Relaxed structures: Pd2SeS3

In Pd2SeS3, a fraction x of the Se atoms was replaced by Te. Every composition used one cell of 12 atoms with 2 of these sites, and the atoms and the lattice relaxed.

Pd2SeS3 (Pc), relaxed in PBEsol (VASP):
{"group": "Pc", "cell": {"a": 7.415, "b": 5.533, "c": 5.623, "beta": 90.63}, "sites": [["Pd", "2a", 0.5078, 0.2492, 0.4995], ["Pd", "2a", 0.9873, 0.2437, 0.997], ["S", "2a", 0.4272, 0.143, 0.8863], ["S", "2a", 0.585, 0.3573, 0.112], ["S", "2a", 0.9009, 0.1398, 0.6154], ["Se", "2a", 0.0917, 0.3542, 0.3898]]}

Pd2SeS3 (Pc), relaxed in rev-vdW-DF2 (CP2K) (doubtful: it relaxed to a cell whose proportions differ from the given one's by over 8%):
{"group": "Pc", "cell": {"a": 6.809, "b": 5.73, "c": 5.788, "beta": 90.97}, "sites": [["Pd", "2a", 0.5074, 0.2485, 0.5014], ["Pd", "2a", 0.9873, 0.2427, 0.9954], ["S", "2a", 0.4177, 0.1469, 0.8925], ["S", "2a", 0.5918, 0.3536, 0.1082], ["S", "2a", 0.8928, 0.1415, 0.6109], ["Se", "2a", 0.1029, 0.3543, 0.3915]]}

Pd4TeSeS6 (P1), relaxed in rev-vdW-DF2 (CP2K) (doubtful: it relaxed to a cell whose proportions differ from the given one's by over 8%):
12
Lattice="0.0575 -7.0787 -0.0371 -5.7397 0.0238 0.0145 0.0156 -0.0804 -5.8298" pbc="T T T"
Pd -1.349 -3.719 -5.838
S -0.751 -6.248 -5.193
S -3.638 -4.258 -5.204
S -0.766 -3.07 -3.555
Se -3.739 -0.683 -3.552
Pd -1.363 -6.929 -3.002
Pd -4.249 -3.67 -2.923
S -4.896 -6.323 -2.273
S -1.974 -4.228 -2.31
S -4.832 -3.037 -0.653
Te -2.037 -0.824 -0.616
Pd -4.349 -6.901 -0.032

Pd2TeS3 (Pc), relaxed in rev-vdW-DF2 (CP2K):
{"group": "Pc", "cell": {"a": 7.036, "b": 5.81, "c": 5.94, "beta": 91.41}, "sites": [["Pd", "2a", 0.5172, 0.2479, 0.5012], ["Pd", "2a", 0.9684, 0.2378, 0.9927], ["S", "2a", 0.4344, 0.1473, 0.8917], ["S", "2a", 0.5958, 0.355, 0.107], ["S", "2a", 0.873, 0.1376, 0.6164], ["Te", "2a", 0.1112, 0.3491, 0.391]]}
